Relaxed structures: InPS3Se

The amount of Tl in InPS3Se was varied, by putting it in place of one In atom in cells of 36 and 24 atoms. In each cell the atoms and the lattice relaxed.

Tl substituting for In in InPS3Se (P1), 16.7% Tl, relaxed in HSE06:
36
Lattice="-2.9429 8.7982 -4.6095 2.8987 9.0159 4.6085 5.8085 -0.2302 -9.2252" pbc="T T T"
S 4.052 4.354 -10.423
S 4.02 10.332 -10.435
Tl 5.786 -0.22 -9.192
In 5.781 5.711 -9.217
In 5.774 11.644 -9.212
Se 4.358 7.562 -8.08
Se 4.36 1.669 -8.016
S 1.302 9.923 -8.016
Se 4.37 13.487 -8.043
P 5.824 2.863 -6.875
P 0.01 8.788 -6.905
P 5.8 8.76 -6.913
P 5.812 14.688 -6.881
S 6.928 7.421 -5.875
S 4.67 4.16 -5.793
S 1.147 7.468 -5.837
S -1.119 10.106 -5.834
S 4.667 10.063 -5.811
S 1.123 13.404 -5.825
S 4.662 15.996 -5.803
In 2.891 2.857 -4.591
In 2.875 8.793 -4.601
In 2.86 14.732 -4.599
Se 1.486 4.708 -3.433
S -1.586 7.029 -3.35
S 4.209 7.072 -3.373
Se 1.472 10.643 -3.436
S 4.192 13.007 -3.374
Se 1.465 16.589 -3.443
P 2.92 5.923 -2.276
P 2.904 11.859 -2.277
S 1.766 7.219 -1.191
S 4.05 10.547 -1.211
S 1.748 13.158 -1.195
S 1.307 4.225 1.242
S 1.289 10.137 1.221

Tl substituting for In in InPS3Se (P1), 16.7% Tl, relaxed in PBEsol:
36
Lattice="-2.8728 8.5785 -4.5631 2.8108 8.7646 4.5244 5.6718 -0.2107 -9.1069" pbc="T T T"
S 3.925 4.158 -10.279
S 1.751 6.898 -10.264
S 3.888 9.98 -10.311
Tl 5.651 -0.211 -9.074
In 5.637 5.569 -9.11
In 5.623 11.343 -9.12
Se 4.158 1.676 -7.953
Se 4.152 7.41 -8.034
Se 4.162 13.181 -8.011
S 1.362 9.659 -7.938
P 5.681 2.794 -6.796
P 5.652 8.534 -6.846
P 0.015 8.57 -6.831
P 5.663 14.304 -6.826
S 6.711 7.129 -5.811
S 1.086 7.186 -5.76
S -1.057 9.942 -5.752
S 1.059 12.964 -5.763
S 4.581 4.142 -5.699
S 4.571 9.888 -5.732
In 2.798 8.562 -4.556
In 2.777 14.343 -4.568
In 2.82 2.78 -4.535
Se 1.336 10.406 -3.456
Se 1.356 4.624 -3.437
S 4.169 12.655 -3.361
S -1.451 6.829 -3.317
S 4.19 6.875 -3.349
P 2.847 5.767 -2.259
P 2.824 11.547 -2.272
S 1.745 7.113 -1.163
S 3.907 10.17 -1.205
S 1.719 12.896 -1.181
Se 4.196 7.613 1.093
S 1.355 4.092 1.207
S 1.333 9.85 1.177

Tl substituting for In in InPS3Se (P1), 16.7% Tl, relaxed in r2SCAN:
36
Lattice="-2.9408 8.7332 -4.6041 2.8763 8.9353 4.5894 5.7659 -0.2279 -9.1888" pbc="T T T"
S 3.995 4.288 -10.379
S 3.959 10.22 -10.402
Tl 5.743 -0.222 -9.155
In 5.731 5.662 -9.185
In 5.719 11.544 -9.186
Se 4.284 7.507 -8.063
Se 4.288 1.667 -7.982
S 1.311 9.836 -8.009
Se 4.294 13.383 -8.028
P -0.002 8.727 -6.888
P 5.749 8.686 -6.891
P 5.759 14.564 -6.863
P 5.781 2.84 -6.847
S 6.846 7.317 -5.854
S 4.643 4.161 -5.767
S 1.108 7.382 -5.813
S 4.631 10.013 -5.793
S -1.113 10.073 -5.827
S 1.082 13.268 -5.808
S 4.62 15.897 -5.795
In 2.868 2.832 -4.573
In 2.844 8.72 -4.587
In 2.823 14.613 -4.591
Se 1.441 4.676 -3.426
S -1.547 6.956 -3.351
S 4.206 7.005 -3.369
Se 1.42 10.565 -3.434
S 4.182 12.893 -3.376
Se 1.406 16.462 -3.443
P 2.898 5.875 -2.266
P 2.874 11.765 -2.272
S 1.756 7.193 -1.185
S 3.997 10.429 -1.203
S 1.73 13.085 -1.196
S 1.326 4.176 1.224
S 1.302 10.04 1.203

Tl substituting for In in InPS3Se (P1), 25% Tl, relaxed in HSE06:
24
Lattice="-5.8436 5.9497 0.0045 -0.0157 -0.2252 -9.2332 -8.7259 -2.8476 4.6226" pbc="T T T"
Tl -0.037 -0.213 -9.198
S -4.501 3.962 -7.959
P -5.81 2.833 -6.876
S -6.915 -1.768 -5.838
S -4.674 1.517 -5.804
S -6.964 4.139 -5.801
In -8.77 2.874 -4.605
In -2.941 2.862 -4.586
Se -4.345 -1.226 -3.465
Se -10.189 -1.172 -3.4
S -1.609 1.125 -3.386
S -7.441 1.158 -3.362
P -8.729 0.021 -2.253
P -2.906 -0.024 -2.298
S -7.623 4.588 -1.252
S -7.587 -1.306 -1.202
S -9.884 1.313 -1.166
S -4.045 1.28 -1.204
In -5.829 0.006 0.015
Se -13.065 1.874 1.183
Se -7.228 1.853 1.189
S -10.327 4.221 1.21
P -11.617 3.089 2.325
S -10.477 1.768 3.389

Tl substituting for In in InPS3Se (P1), 25% Tl, relaxed in PBEsol:
24
Lattice="-5.7019 5.7989 -0.0026 -0.0048 -0.1984 -9.108 -8.5074 -2.774 4.5761" pbc="T T T"
Tl -0.025 -0.196 -9.07
S -4.281 3.859 -7.851
P -5.65 2.776 -6.78
S -6.696 -1.611 -5.724
S -4.58 1.395 -5.704
S -6.754 4.134 -5.696
In -8.544 2.812 -4.539
In -2.865 2.794 -4.523
Se -4.324 -1.148 -3.452
Se -10.027 -1.081 -3.378
S -7.163 1.124 -3.317
S -1.475 1.088 -3.344
P -2.828 -0.018 -2.263
P -8.507 0.033 -2.213
S -7.425 -1.358 -1.165
S -3.916 1.336 -1.159
S -7.472 4.376 -1.226
S -9.604 1.377 -1.109
In -5.686 0.006 0.02
Se -7.138 1.848 1.136
Se -12.83 1.873 1.138
S -9.98 4.105 1.186
P -11.324 3.016 2.297
S -10.246 1.632 3.362

Tl substituting for In in InPS3Se (P1), 25% Tl, relaxed in r2SCAN:
24
Lattice="-5.8173 5.9077 -0.0064 -0.0252 -0.2161 -9.2033 -8.668 -2.8176 4.6006" pbc="T T T"
Tl -0.047 -0.207 -9.166
S -4.445 3.924 -7.944
P -5.779 2.822 -6.858
S -6.865 -1.697 -5.83
S -4.671 1.483 -5.778
S -6.924 4.153 -5.793
In -2.931 2.844 -4.57
In -8.726 2.863 -4.605
Se -4.353 -1.205 -3.463
Se -10.171 -1.134 -3.396
S -7.375 1.148 -3.371
S -1.572 1.108 -3.385
P -8.682 0.036 -2.252
P -2.891 -0.021 -2.293
S -7.612 4.521 -1.259
S -7.561 -1.316 -1.203
S -4.016 1.308 -1.204
S -9.82 1.351 -1.164
In -5.797 0.01 0.006
Se -13.021 1.881 1.164
Se -7.212 1.853 1.172
S -10.237 4.189 1.178
P -11.549 3.082 2.303
S -10.433 1.736 3.371
